ZrNbCN (I41md)

This crystal was modelled from TiNbCN (I41md; itself made from TiNbN2 by substitution) by replacing Ti by Zr.

PBEsol: plane-wave DFT, gave the structure
PET-OMat-S: machine-learned potential, relaxed for itself
r2SCAN: meta-GGA DFT, relaxed for itself

Computing times, on virtual CPUs of a shared Intel Xeon (Granite Rapids) server
Method | k-points | One run
PBEsol | 12×12×12 | 2.2 min on 1 CPU
r2SCAN | 12×12×12 | 3.1 min on 1 CPU
PET-OMat-S | n/a | under 1 s on 1 CPU
One run is the wall time to compute the 8-atom cell from scratch, at fixed geometry with those k-points, plus any analysis of its bands, orbitals and charges, which differs between methods.

The formation energy's elemental references include diamond-cubic C. The resistivity is only the part that phonons cause in a perfect, ordered crystal, by the Boltzmann equation with harmonic phonons and no thermal expansion. In tests, half of 39 compounds measured 1.2 to 2 times PBEsol's, in part from their defects. A third measured more, carbides often several times as much, and a few somewhat less. The mean over directions is the inverse of the mean conductivity, and is near a polycrystal's value.

The crystal is tetragonal (I41md). Its primitive cell in fractional coordinates:
a, b, c = 5.533, 5.533, 5.533 Å; α, β, γ = 131.95°, 131.95°, 70.32°
C 0.7521 0.2521 0.5
C 0.0021 0.0021 0
N 0.4996 0.4996 0
N 0.2496 0.7496 0.5
Zr 0.754 0.754 0
Zr 0.504 0.004 0.5
Nb 0.9944 0.4944 0.5
Nb 0.2444 0.2444 0

At 0 K, PBEsol finds no imaginary vibration in a supercell of 216 atoms, though r2SCAN finds an imaginary vibration in a supercell of 216 atoms, which may only come from too few k-points.

Formation energy (eV/atom): PBEsol gives −1.195, PET-OMat-S gives −1.093, r2SCAN gives −1.241
Volume per atom (Å³): PBEsol gives 11.48, PET-OMat-S gives 11.89, r2SCAN gives 11.76
Resistivity from phonons at 300 K (mean over directions), in μΩ cm: PBEsol gives 28.8
Bulk modulus (GPa): PBEsol gives 282, PET-OMat-S gives 256

It has no band gap in PBEsol, and the states at the Fermi level are mainly Nb d and Zr d.